Crystal record: Sr2CuTeO6 (Fm-3m)

Sr2CuTeO6 was built from Ba2CuTeO6 (I4/m) by replacing Ba by Sr.

How was it computed?
GPAW relaxed the cell in PBEsol, with GPAW's PBE PAW data sets, plane waves to 800 eV, Gaussian smearing of 0.1 eV. A copy was also relaxed with the machine-learned potential MACE-MPA-0.

Computing times, on virtual CPUs of a shared server
Method | k-points | One run
PBEsol (GPAW) | 8×8×8 | 2.5 min on 8 CPUs
r2SCAN+rVV10 (VASP) | 8×8×8 | not given
MACE-MPA-0 | n/a | under 1 s on 1 CPU
One run is the wall time to compute the 10-atom cell from scratch, at fixed geometry with those k-points, plus any analysis of its bands, orbitals and charges, which differs between methods.

A machine-learned potential finds that this structure, once disturbed, distorts and gains at least 29 meV per atom. The density of states is a broadened average over interpolated bands, and can be 20% or more from the value at the Fermi level itself. A review of the runs doubts the density of states from PBEsol (GPAW), PBE (CP2K) and r2SCAN+rVV10 (VASP), as a missing or small moment may come from starting with too little spin, or none.

Where are the atoms?
Cubic, Fm-3m (No. 225), with a = 7.903 Å
O 24e (0, 0, 0.256)
Cu 4a (0, 0, 0)
Te 4b (0, 0, 1/2)
Sr 8c (1/4, 1/4, 1/4)

What does the calculation predict?
Property | PBEsol | MACE-MPA-0
Formation energy (eV/atom) | −1.871 | −1.937
Volume per atom (Å³) | 12.34 | 13.01
Bulk modulus (GPa) | n/a | 116
Density of states at E_F (states/eV per atom) | 0.32 | n/a
Shear modulus (GPa) | n/a | 45
Debye temperature from elasticity (K) | n/a | 393
Highest phonon at Γ (cm⁻¹) | n/a | 656

It has no band gap in PBEsol, and the states at the Fermi level are mainly Cu d and O p.

What is known of its stability?
At 0 K, local-orbital PBE in the program CP2K finds it unstable, with imaginary vibration at the zone centre (down to 140i cm⁻¹).